Relaxed structures: Eu2RuH6

Films of Eu2RuH6 with (110) faces were cut to different thicknesses. Each has the bulk's composition, and bare surfaces. The in-plane lattice was held at the bulk's, and all atoms relaxed.

Eu2RuH6 (Fm-3m), spin-polarized, relaxed in PBEsol:
{"group": "Fm-3m", "cell": {"a": 7.341}, "sites": [["Eu", "8c", 0.25, 0.25, 0.25], ["H", "24e", 0, 0, 0.2347], ["Ru", "4a", 0, 0, 0]]}

The (110) surface of Eu2RuH6 (Fm-3m), 5.2 Å film, spin-polarized, relaxed in PBEsol:
18
Lattice="5.1908 0 0 0 7.3409 0 0 0 18.0318" pbc="T T F"
H 1.433 3.67 6.698
H 3.758 3.67 6.698
Eu 0 1.96 7.76
H 2.595 1.955 7.844
Eu 0 5.381 7.76
H 2.595 5.386 7.844
Ru 2.595 3.67 7.937
H 1.276 0 8.91
H 3.914 0 8.91
H 1.319 3.67 9.122
H 3.872 3.67 9.122
Ru 0 0 10.095
H 0 1.716 10.187
H 0 5.625 10.187
Eu 2.595 1.711 10.272
Eu 2.595 5.63 10.272
H 1.162 0 11.333
H 4.029 0 11.333

The (110) surface of Eu2RuH6 (Fm-3m), 7.8 Å film, spin-polarized, relaxed in PBEsol:
27
Lattice="5.1908 0 0 0 7.3409 0 0 0 20.6272" pbc="T T F"
H 1.404 3.67 6.631
H 3.787 3.67 6.631
H 2.595 1.949 7.782
Eu 0 1.952 7.757
Ru 2.595 3.67 7.848
Eu 0 5.389 7.757
H 2.595 5.392 7.782
H 1.323 3.67 9.033
H 3.867 3.67 9.033
H 1.198 0 9.076
H 3.993 0 9.076
Ru 0 0 10.314
H 0 1.721 10.314
Eu 2.595 1.827 10.314
Eu 2.595 5.514 10.314
H 0 5.62 10.314
H 1.198 0 11.551
H 3.993 0 11.551
H 1.323 3.67 11.594
H 3.867 3.67 11.594
H 2.595 1.949 12.845
Ru 2.595 3.67 12.779
H 2.595 5.392 12.845
Eu 0 1.952 12.87
Eu 0 5.389 12.87
H 1.404 3.67 13.996
H 3.787 3.67 13.996

The (110) surface of Eu2RuH6 (Fm-3m), 10.4 Å film, spin-polarized, relaxed in PBEsol:
36
Lattice="5.1908 0 0 0 7.3409 0 0 0 23.2225" pbc="T T F"
H 1.411 3.67 6.65
H 3.78 3.67 6.65
H 2.595 1.95 7.806
Eu 0 1.954 7.757
Eu 0 5.387 7.757
H 2.595 5.391 7.806
Ru 2.595 3.67 7.873
H 1.216 0 9.029
H 3.975 0 9.029
H 1.322 3.67 9.058
H 3.869 3.67 9.058
Ru 0 0 10.249
H 0 1.722 10.269
Eu 2.595 1.833 10.325
Eu 2.595 5.508 10.325
H 0 5.619 10.269
H 1.202 0 11.482
H 3.989 0 11.482
H 1.394 3.67 11.741
H 3.797 3.67 11.741
Eu 0 1.837 12.898
Eu 0 5.504 12.898
H 2.595 1.949 12.953
Ru 2.595 3.67 12.974
H 2.595 5.392 12.953
H 1.274 0 14.165
H 3.917 0 14.165
H 1.38 3.67 14.193
H 3.811 3.67 14.193
Ru 0 0 15.35
H 0 1.72 15.416
H 0 5.62 15.416
Eu 2.595 1.716 15.465
Eu 2.595 5.625 15.465
H 1.185 0 16.573
H 4.006 0 16.573
